Ag3NiB2O6 (P21/c)

The starting structure is that of Li3ScB2O6 (P21/c), with Sc replaced by Ni, and Li replaced by Ag.

VASP relaxed the atoms and the lattice in PBE+U, with PBE PAW potentials (B, O, Ni_pv, Ag), a 520 eV cutoff, Gaussian smearing of 0.05 eV, U = 6.2 eV on Ni d and 5×4×3 k-points along the computed cell's own vectors. r2SCAN was run once at that geometry, with no U, from the same starting spins. The spins are collinear and spin–orbit coupling is left out, so no moment has an orbital part. An atom's moment is the part within a sphere round it, so the atoms' moments needn't add up to the cell's. In a test, such moments on V to Ni lay typically 0.2 to 0.4 μB from measured ordered moments. In a test, a search of spin orders like the one below ended with antiparallel spins for three in four known antiferromagnets, and with parallel ones for seven in eight ferromagnets.

Computing times, on virtual CPUs of a shared server
Method | k-points | Work | Runs | Total CPU time
PBE+U (VASP) | 5×4×3 | 1 cell of 24 atoms, relaxed | 13 | 9.7 h
r2SCAN (VASP) | 5×4×3 | 1 cell of 24 atoms, fixed geometry | 1 | 92 min
A total includes any relaxation, mostly from another method's geometry, and further runs for band edges, spin states, other properties or references, whose cells and meshes can differ.

In a metal, r2SCAN tends to overstate moments. The PBE+U formation energy is against the pure elements, each relaxed by the same method but with no U on Ni. It includes the fitted corrections of Wang et al. (2021) that the Materials Project uses: −0.687 eV for each O and −2.541 eV for each Ni. In a test on known compounds, such values lay typically 0.05 eV per atom from measured enthalpies, and over 0.18 in one case of ten. It doesn't show whether the crystal is stable against other compounds.

The crystal is monoclinic, P21/c (No. 14), with a = 5.244 Å, b = 6.436 Å, c = 9.916 Å, β = 121.1°. These and the sites are of the conventional cell, and the computed one has 24 atoms.

Element | Site | Position | Spin moment in PBE+U (μB) | Spin moment in r2SCAN (μB)
B | 4e | 0.3790, 0.2398, 0.3411 | 0.01 | 0.01
O | 4e | 0.3061, 0.1449, 0.2013 | 0.02 | 0.05
O | 4e | 0.3155, 0.7552, 0.0401 | 0.02 | 0.06
O | 4e | 0.1705, 0.3214, 0.3709 | 0.02 | 0.05
Ni | 2a | 0, 0, 0 | 1.83 | 1.74
Ag | 4e | 0.7204, 0.2093, 0.2000 | 0.00 | 0.04
Ag | 2c | 0, 0, 1/2 | 0.00 | 0.01

Net spin moment of the 24-atom cell: PBE+U gives 4.03 μB, r2SCAN gives 4.40 μB
Formation energy: PBE+U gives −1.475 eV/atom
Volume: PBE+U gives 11.94 Å³ per atom

In PBE+U the state given has parallel spins, and no gap or one of under 0.1 eV. Its spins started with sizes of 3 μB on Ni. The crystal was first relaxed from a start with parallel spins, and one other pattern of signs was then tried at that geometry. The first state is the one given. The other had antiparallel spins that cancel, and lay within 1 meV per atom of Ni of it, above or below. So small a difference leaves the true order open. The relaxation kept the symmetry of the atoms and their starting spins. Any distortions of under 0.02 Å were then averaged out.